Relaxed structures: GaAl3P3Sb

One point defect at a time was put into GaAl3P3Sb: Al vacancy (next to 4 P); Ga vacancy. The perfect cell has 32 atoms. Its lattice was held, and the atoms relaxed.

GaAl3P3Sb (P3m1), relaxed in PBEsol:
{"group": "P3m1", "cell": {"a": 3.967, "c": 13.115}, "sites": [["Al", "1a", 0, 0, 0.269], ["Al", "1c", "2/3", "1/3", 0.5061], ["Al", "1c", "2/3", "1/3", 0.9796], ["Ga", "1a", 0, 0, 0.7431], ["P", "1a", 0, 0, 0.5618], ["P", "1c", "2/3", "1/3", 0.3243], ["P", "1c", "2/3", "1/3", 0.7992], ["Sb", "1a", 0, 0, 0.0669]]}

A neutral Al vacancy (next to 4 P) in GaAl3P3Sb (P3m1), 32-atom cell, spin-polarized, relaxed in r2SCAN:
{"group": "P3m1", "cell": {"a": 7.951, "c": 13.159}, "sites": [["Al", "1a", 0, 0, 0.7272], ["Al", "1b", "1/3", "2/3", 0.0268], ["Al", "3d", 0.0116, 0.5058, 0.7236], ["Al", "3d", 0.3326, 0.1663, 0.4959], ["Al", "3d", 0.3343, 0.1671, 0.0225], ["Ga", "1a", 0, 0, 0.259], ["Ga", "3d", 0.5014, 0.0028, 0.2622], ["P", "1a", 0, 0, 0.439], ["P", "1b", "1/3", "2/3", 0.2054], ["P", "1b", "1/3", "2/3", 0.6622], ["P", "3d", 0.333, 0.1665, 0.2005], ["P", "3d", 0.3341, 0.167, 0.6773], ["P", "3d", 0.5079, 0.0158, 0.4393], ["Sb", "1a", 0, 0, 0.9312], ["Sb", "3d", 0.0024, 0.5012, 0.9304]]}

A neutral Al vacancy (next to 4 P) in GaAl3P3Sb (P3m1), 32-atom cell, spin-polarized, relaxed in PBEsol (doubtful):
{"group": "P3m1", "cell": {"a": 7.935, "c": 13.115}, "sites": [["Al", "1a", 0, 0, 0.0285], ["Al", "1c", "2/3", "1/3", 0.7209], ["Al", "3d", 0.0006, 0.5003, 0.0264], ["Al", "3d", 0.0056, 0.5028, 0.4916], ["Al", "3d", 0.16, 0.3201, 0.7196], ["Ga", "1c", "2/3", "1/3", 0.2619], ["Ga", "3d", 0.1675, 0.335, 0.2665], ["P", "1a", 0, 0, 0.206], ["P", "1a", 0, 0, 0.6572], ["P", "1c", "2/3", "1/3", 0.4412], ["P", "3d", 0.0021, 0.5011, 0.6751], ["P", "3d", 0.1629, 0.3258, 0.443], ["P", "3d", 0.5, 0.0001, 0.2038], ["Sb", "1c", "2/3", "1/3", 0.9282], ["Sb", "3d", 0.1661, 0.3322, 0.9281]]}

A neutral Ga vacancy in GaAl3P3Sb (P3m1), 32-atom cell, spin-polarized, relaxed in r2SCAN:
{"group": "P3m1", "cell": {"a": 7.951, "c": 13.159}, "sites": [["Al", "1b", "1/3", "2/3", 0.7276], ["Al", "1c", "2/3", "1/3", 0.0252], ["Al", "1c", "2/3", "1/3", 0.4908], ["Al", "3d", 0.1656, 0.3313, 0.0311], ["Al", "3d", 0.1663, 0.3326, 0.4894], ["Al", "3d", 0.3333, 0.1666, 0.7278], ["Ga", "3d", 0.3248, 0.1624, 0.2534], ["P", "1b", "1/3", "2/3", 0.4416], ["P", "1c", "2/3", "1/3", 0.2022], ["P", "1c", "2/3", "1/3", 0.674], ["P", "3d", 0.1667, 0.3334, 0.6737], ["P", "3d", 0.1711, 0.3422, 0.2058], ["P", "3d", 0.3336, 0.1668, 0.436], ["Sb", "1b", "1/3", "2/3", 0.933], ["Sb", "3d", 0.3325, 0.1663, 0.9324]]}

A neutral Ga vacancy in GaAl3P3Sb (P3m1), 32-atom cell, spin-polarized, relaxed in PBEsol:
{"group": "P3m1", "cell": {"a": 7.935, "c": 13.115}, "sites": [["Al", "1b", "1/3", "2/3", 0.7261], ["Al", "1c", "2/3", "1/3", 0.0266], ["Al", "1c", "2/3", "1/3", 0.4899], ["Al", "3d", 0.166, 0.332, 0.0334], ["Al", "3d", 0.1686, 0.3373, 0.4881], ["Al", "3d", 0.3328, 0.1664, 0.7264], ["Ga", "3d", 0.3238, 0.1619, 0.2538], ["P", "1b", "1/3", "2/3", 0.433], ["P", "1c", "2/3", "1/3", 0.2042], ["P", "1c", "2/3", "1/3", 0.6738], ["P", "3d", 0.1668, 0.3336, 0.6729], ["P", "3d", 0.1745, 0.3489, 0.2091], ["P", "3d", 0.333, 0.1665, 0.4366], ["Sb", "1b", "1/3", "2/3", 0.9322], ["Sb", "3d", 0.3315, 0.1658, 0.932]]}
